CdMn2S4 (Fd-3m)

CdMn2S4 was modelled from ZnMn2Te4 (Fd-3m) by replacing Te by S, then replacing Zn by Cd.

PBE: plane-wave DFT (VASP), gave the structure
SevenNet-l3i5: machine-learned potential, relaxed for itself

Computing times, on virtual CPUs of a shared server
Method | k-points | One run
PBE (VASP) | 6×6×6 | 3.1 min on 12 CPUs
SevenNet-l3i5 | n/a | under 1 s on 1 CPU
One run is the wall time to compute the 14-atom cell from scratch, at fixed geometry with those k-points, plus any analysis of its bands, orbitals and charges, which differs between methods.

A machine-learned potential finds that this structure, once disturbed, distorts and gains at least 9 meV per atom. The density of states is a broadened average over interpolated bands, and can be 20% or more from the value at the Fermi level itself. The formation energy's elemental references include antiferromagnetic fcc Mn and the S8 molecule. Bulk CdMn2S4 was computed with parallel spins. At its relaxed geometry under PBE, one antiparallel start ends about 20 meV per magnetic atom lower, so the moment, gap and stability given are not the ground state's.

Property | PBE | SevenNet-l3i5
Formation energy (eV/atom) | −0.542 | −0.569
Spin moment per atom (μB) | 1.14 | n/a
Volume per atom (Å³) | 20.24 | 20.33
Density of states within 0.4 eV of E_F (states/eV per atom) | 0.52 | n/a

It has no band gap in PBE, and the states at the Fermi level are mainly Mn d and S p.

At 0 K, SevenNet-l3i5 finds almost no stiffness against one strain.

The crystal is cubic, Fd-3m (No. 227, origin choice 1), with a = 10.427 Å. Its sites are Mn 16d (0.1250, 0.1250, 0.6250); Cd 8a (0, 0, 0); S 32e (0.1100, 0.1100, 0.3900).